Relaxed structures: Y4Ga2O

One point defect at a time was put into Y4Ga2O: O vacancy; Ga vacancy; Y-on-Ga antisite. The perfect cell has 35 atoms. Its lattice was held, and the atoms relaxed.

Y4Ga2O (I4/mmm), relaxed in r2SCAN:
{"group": "I4/mmm", "cell": {"a": 4.533, "c": 15.719}, "sites": [["Ga", "4e", 0, 0, 0.3644], ["O", "2a", 0, 0, 0], ["Y", "4c", 0, 0.5, 0], ["Y", "4e", 0, 0, 0.1749]]}

A neutral O vacancy in Y4Ga2O (I4/mmm), 35-atom cell, relaxed in r2SCAN:
{"group": "I4/m", "cell": {"a": 10.135, "c": 15.719}, "sites": [["Ga", "4e", 0, 0, 0.3692], ["Ga", "16i", 0.099, 0.7015, 0.1355], ["O", "8h", 0.1025, 0.6991, 0.5], ["Y", "4c", 0, 0.5, 0], ["Y", "4e", 0, 0, 0.1829], ["Y", "8h", 0.0979, 0.1963, 0], ["Y", "8h", 0.1003, 0.2017, 0.5], ["Y", "16i", 0.101, 0.6992, 0.3255]]}

A neutral O vacancy in Y4Ga2O (I4/mmm), 35-atom cell, relaxed in PBEsol:
{"group": "I4/m", "cell": {"a": 10.053, "c": 15.457}, "sites": [["Ga", "4e", 0, 0, 0.3707], ["Ga", "16i", 0.0992, 0.7016, 0.1353], ["O", "8h", 0.1028, 0.6989, 0.5], ["Y", "4c", 0, 0.5, 0], ["Y", "4e", 0, 0, 0.1843], ["Y", "8h", 0.0975, 0.1957, 0], ["Y", "8h", 0.1005, 0.2024, 0.5], ["Y", "16i", 0.1017, 0.6984, 0.3263]]}

A neutral Ga vacancy in Y4Ga2O (I4/mmm), 35-atom cell, relaxed in r2SCAN:
{"group": "I4", "cell": {"a": 10.135, "c": 15.719}, "sites": [["Ga", "2a", 0, 0, 0.5726], ["Ga", "8c", 0.0983, 0.7084, 0.0635], ["Ga", "8c", 0.1055, 0.6969, 0.3357], ["O", "2a", 0, 0, 0.2311], ["O", "8c", 0.1002, 0.6998, 0.7037], ["Y", "2a", 0, 0, 0.3785], ["Y", "2a", 0, 0, 0.9887], ["Y", "4b", 0, 0.5, 0.1923], ["Y", "8c", 0.0984, 0.1975, 0.2002], ["Y", "8c", 0.1019, 0.2031, 0.7017], ["Y", "8c", 0.1045, 0.672, 0.8747], ["Y", "8c", 0.1126, 0.7018, 0.5228]]}

A neutral Ga vacancy in Y4Ga2O (I4/mmm), 35-atom cell, relaxed in PBEsol:
{"group": "I4", "cell": {"a": 10.053, "c": 15.457}, "sites": [["Ga", "2a", 0, 0, 0.5735], ["Ga", "8c", 0.0994, 0.7074, 0.0637], ["Ga", "8c", 0.1053, 0.6981, 0.3355], ["O", "2a", 0, 0, 0.2301], ["O", "8c", 0.1003, 0.6998, 0.7024], ["Y", "2a", 0, 0, 0.3788], ["Y", "2a", 0, 0, 0.9867], ["Y", "4b", 0, 0.5, 0.1917], ["Y", "8c", 0.0983, 0.1976, 0.1991], ["Y", "8c", 0.1018, 0.2027, 0.7033], ["Y", "8c", 0.1049, 0.6714, 0.8744], ["Y", "8c", 0.1096, 0.7036, 0.5246]]}

A neutral Y-on-Ga antisite in Y4Ga2O (I4/mmm), 35-atom cell, relaxed in r2SCAN:
{"group": "I4", "cell": {"a": 10.135, "c": 15.719}, "sites": [["Ga", "2a", 0, 0, 0.5649], ["Ga", "8c", 0.0978, 0.71, 0.0658], ["Ga", "8c", 0.1079, 0.6953, 0.3345], ["O", "2a", 0, 0, 0.2128], ["O", "8c", 0.1, 0.699, 0.6835], ["Y", "2a", 0, 0, 0.0479], ["Y", "2a", 0, 0, 0.377], ["Y", "2a", 0, 0, 0.8666], ["Y", "4b", 0, 0.5, 0.1868], ["Y", "8c", 0.0999, 0.201, 0.203], ["Y", "8c", 0.1, 0.2013, 0.698], ["Y", "8c", 0.1017, 0.6692, 0.8804], ["Y", "8c", 0.1137, 0.702, 0.5241]]}

A neutral Y-on-Ga antisite in Y4Ga2O (I4/mmm), 35-atom cell, relaxed in PBEsol:
{"group": "I4", "cell": {"a": 10.053, "c": 15.457}, "sites": [["Ga", "2a", 0, 0, 0.5663], ["Ga", "8c", 0.0989, 0.7086, 0.0641], ["Ga", "8c", 0.1074, 0.6966, 0.3333], ["O", "2a", 0, 0, 0.212], ["O", "8c", 0.0998, 0.6987, 0.6918], ["Y", "2a", 0, 0, 0.0484], ["Y", "2a", 0, 0, 0.376], ["Y", "2a", 0, 0, 0.8654], ["Y", "4b", 0, 0.5, 0.1877], ["Y", "8c", 0.0996, 0.2007, 0.2021], ["Y", "8c", 0.1004, 0.2006, 0.6993], ["Y", "8c", 0.102, 0.6713, 0.8749], ["Y", "8c", 0.1104, 0.7018, 0.5237]]}
